Relaxed structures: Ga5AlAs4Sb2

In Ga5AlAs4Sb2, one Ga atom in 10 (site 3 of 5) was replaced by Ge, Cd or Pb. All runs used one cell of 24 atoms, in which the atoms and the lattice relaxed.

Ga5AlAs4Sb2 (P1), relaxed in r2SCAN (VASP):
24
Lattice="-2.3803 -4.1243 6.743 2.3808 -4.1257 -6.7436 10.7001 -2.0632 -0.0046" pbc="T T T"
Al 2.4 -4.126 -6.613
As 4.782 -4.123 -5.859
Ga 8.234 -6.187 -3.406
Ga 4.877 -4.124 -3.41
Sb 3.59 -6.186 -2.537
Sb 10.678 -6.194 -2.52
As 7.144 -4.124 -2.533
Ga 7.106 -8.251 -0.018
Ga 7.106 -4.126 -0.017
Ga 3.563 -6.184 0.085
Al 0.019 -4.125 0.131
Ga 3.563 -2.059 0.086
As 9.492 -8.251 0.79
As 5.932 -6.188 0.842
As 9.492 -4.126 0.79
As 5.932 -2.063 0.842
As 2.402 -4.122 0.885
Ga 9.492 -8.256 3.227
Ga 9.492 -4.131 3.228
Ga 5.853 -6.186 3.337
Ga 2.496 -4.123 3.333
Sb 1.21 -6.186 4.206
Sb 8.298 -6.193 4.224
As 4.763 -4.124 4.211

Ga5AlAs4Sb2 (P1), relaxed in PBEsol (VASP):
24
Lattice="-2.3848 -4.112 6.7427 2.3856 -4.1125 -6.7427 10.6963 -2.0571 -0.0131" pbc="T T T"
Al 2.41 -4.113 -6.608
As 4.792 -4.113 -5.856
Ga 8.231 -6.169 -3.417
Ga 4.886 -4.113 -3.412
Sb 3.583 -6.17 -2.535
Sb 10.673 -6.17 -2.524
As 7.148 -4.112 -2.534
Ga 7.097 -8.225 -0.024
Ga 7.097 -4.112 -0.024
Ga 3.566 -6.169 0.086
Al 0.025 -4.112 0.135
Ga 3.565 -2.056 0.086
As 9.481 -8.226 0.778
As 5.932 -6.168 0.836
As 9.481 -4.113 0.778
As 5.931 -2.056 0.836
As 2.407 -4.113 0.887
Ga 9.486 -8.226 3.211
Ga 9.486 -4.114 3.211
Ga 5.846 -6.168 3.326
Ga 2.5 -4.113 3.331
Sb 1.198 -6.169 4.208
Sb 8.287 -6.169 4.219
As 4.762 -4.112 4.209

Ge substituting for Ga (site 3 of 5) in Ga5AlAs4Sb2 (P1), 1 in 10, relaxed in r2SCAN (VASP):
24
Lattice="-2.3895 -4.133 6.7648 2.3981 -4.1655 -6.7817 10.7328 -2.0857 -0.0188" pbc="T T T"
Al 2.408 -4.165 -6.65
Ga 8.244 -6.248 -3.458
Ge 4.876 -4.149 -3.446
As 7.172 -4.165 -2.555
Sb 3.594 -6.27 -2.547
Sb 10.7 -6.236 -2.548
Ga 7.135 -8.308 -0.037
Ga 7.118 -4.156 -0.012
Ga 3.608 -6.199 0.107
Al 0.021 -4.146 0.127
Ga 3.597 -2.099 0.116
As 2.425 -8.305 0.82
As 9.537 -8.308 0.762
As 5.977 -6.237 0.825
As 9.53 -4.158 0.77
As 5.967 -2.078 0.833
As 2.408 -4.152 0.868
Ga 9.508 -8.309 3.202
Ga 9.497 -4.138 3.214
Ga 5.863 -6.213 3.317
Ga 2.541 -4.146 3.316
Sb 1.196 -6.18 4.238
Sb 8.329 -6.231 4.22
As 4.792 -4.15 4.224

Ge substituting for Ga (site 3 of 5) in Ga5AlAs4Sb2 (P1), 1 in 10, relaxed in PBEsol (VASP):
24
Lattice="-2.3905 -4.1346 6.7497 2.3938 -4.1518 -6.7591 10.7156 -2.0759 -0.0199" pbc="T T T"
Al 2.405 -4.154 -6.618
Ga 8.231 -6.233 -3.45
Ge 4.864 -4.144 -3.42
As 7.168 -4.149 -2.551
Sb 3.574 -6.262 -2.531
Sb 10.68 -6.214 -2.535
Ga 7.117 -8.291 -0.034
Ga 7.098 -4.148 -0.019
Ga 3.598 -6.19 0.118
Al 0.018 -4.14 0.134
Ga 3.594 -2.094 0.118
As 2.423 -8.29 0.837
As 9.509 -8.29 0.756
As 5.966 -6.224 0.825
As 9.5 -4.147 0.761
As 5.961 -2.069 0.825
As 2.405 -4.142 0.866
Ga 9.486 -8.298 3.191
Ga 9.47 -4.128 3.202
Ga 5.857 -6.202 3.314
Ga 2.538 -4.139 3.309
Sb 1.186 -6.168 4.227
Sb 8.32 -6.222 4.217
As 4.787 -4.143 4.216

Cd substituting for Ga (site 3 of 5) in Ga5AlAs4Sb2 (P1), 1 in 10, relaxed in r2SCAN (VASP):
24
Lattice="-2.414 -4.0829 6.8106 2.4185 -4.0868 -6.8114 10.8423 -2.0483 -0.0116" pbc="T T T"
Al 2.414 -4.084 -6.717
Cd 5.063 -4.071 -3.502
Ga 8.383 -6.138 -3.429
Sb 3.608 -6.16 -2.532
Sb 10.845 -6.156 -2.546
As 7.387 -4.098 -2.468
Ga 7.183 -8.174 -0.013
Ga 7.224 -4.09 0.016
Ga 3.602 -6.143 0.081
Al 0.018 -4.087 0.133
Ga 3.597 -2.03 0.076
As 2.385 -8.17 0.757
As 9.595 -8.175 0.793
As 9.625 -4.091 0.821
As 5.984 -6.132 0.858
As 2.423 -4.088 0.89
As 5.988 -2.047 0.862
Ga 9.589 -8.156 3.242
Ga 2.553 -4.091 3.349
Ga 9.66 -4.102 3.255
Ga 5.93 -6.132 3.368
Sb 8.369 -6.105 4.239
Sb 1.143 -6.093 4.264
As 4.814 -4.09 4.26

Cd substituting for Ga (site 3 of 5) in Ga5AlAs4Sb2 (P1), 1 in 10, relaxed in PBEsol (VASP):
24
Lattice="-2.4111 -4.0673 6.7901 2.4187 -4.0889 -6.8005 10.8326 -2.0491 -0.0155" pbc="T T T"
Al 2.412 -4.084 -6.699
Cd 5.073 -4.061 -3.502
Ga 8.375 -6.137 -3.431
Sb 10.837 -6.155 -2.549
Sb 3.611 -6.149 -2.537
As 7.384 -4.099 -2.466
Ga 7.171 -8.165 -0.024
Ga 7.209 -4.087 0.012
Ga 3.605 -6.127 0.079
Al 0.02 -4.081 0.13
Ga 3.6 -2.032 0.073
As 2.39 -8.161 0.745
As 9.577 -8.164 0.777
As 5.98 -6.125 0.847
As 9.606 -4.09 0.806
As 2.424 -4.082 0.883
As 5.981 -2.048 0.858
Ga 9.581 -8.138 3.222
Ga 9.657 -4.093 3.236
Ga 5.924 -6.118 3.348
Ga 2.557 -4.079 3.34
Sb 1.142 -6.087 4.242
Sb 8.361 -6.092 4.223
As 4.815 -4.083 4.249

Pb substituting for Ga (site 3 of 5) in Ga5AlAs4Sb2 (P1), 1 in 10, relaxed in r2SCAN (VASP):
24
Lattice="-2.3956 -4.1646 6.8238 2.4144 -4.1965 -6.8367 10.8322 -2.1147 -0.0014" pbc="T T T"
Al 2.393 -4.199 -6.753
Ga 8.369 -6.331 -3.453
Pb 4.94 -4.129 -3.491
Sb 3.58 -6.402 -2.525
Sb 10.835 -6.32 -2.546
As 7.438 -4.214 -2.476
Ga 7.2 -8.382 -0.016
Ga 7.225 -4.206 0.041
Ga 3.647 -6.258 0.096
Al 0.029 -4.183 0.134
Ga 3.636 -2.142 0.132
As 2.435 -8.383 0.627
As 9.627 -8.386 0.789
As 6.025 -6.298 0.847
As 9.644 -4.208 0.819
As 2.435 -4.205 0.895
As 6.028 -2.111 0.864
Ga 9.546 -8.367 3.246
Ga 9.609 -4.204 3.269
Ga 5.928 -6.25 3.353
Ga 2.569 -4.168 3.36
Sb 8.367 -6.268 4.24
Sb 1.104 -6.084 4.34
As 4.83 -4.193 4.277

Pb substituting for Ga (site 3 of 5) in Ga5AlAs4Sb2 (P1), 1 in 10, relaxed in PBEsol (VASP):
24
Lattice="-2.4057 -4.1718 6.8043 2.4089 -4.1773 -6.8065 10.8149 -2.0915 -0.0072" pbc="T T T"
Al 2.397 -4.177 -6.711
Ga 8.358 -6.294 -3.452
Pb 4.884 -4.176 -3.424
Sb 3.526 -6.454 -2.483
Sb 10.819 -6.274 -2.539
As 7.406 -4.182 -2.488
Ga 7.183 -8.352 -0.016
Ga 7.205 -4.178 0.03
Ga 3.636 -6.239 0.132
Al 0.023 -4.176 0.136
Ga 3.64 -2.114 0.128
As 2.428 -8.354 0.682
As 9.597 -8.351 0.78
As 6.017 -6.268 0.84
As 9.616 -4.181 0.802
As 6.026 -2.086 0.849
As 2.431 -4.176 0.876
Ga 9.526 -8.336 3.23
Ga 9.558 -4.191 3.246
Ga 5.892 -6.235 3.337
Ga 2.584 -4.171 3.329
Sb 8.333 -6.256 4.233
Sb 1.104 -6.07 4.313
As 4.832 -4.17 4.259
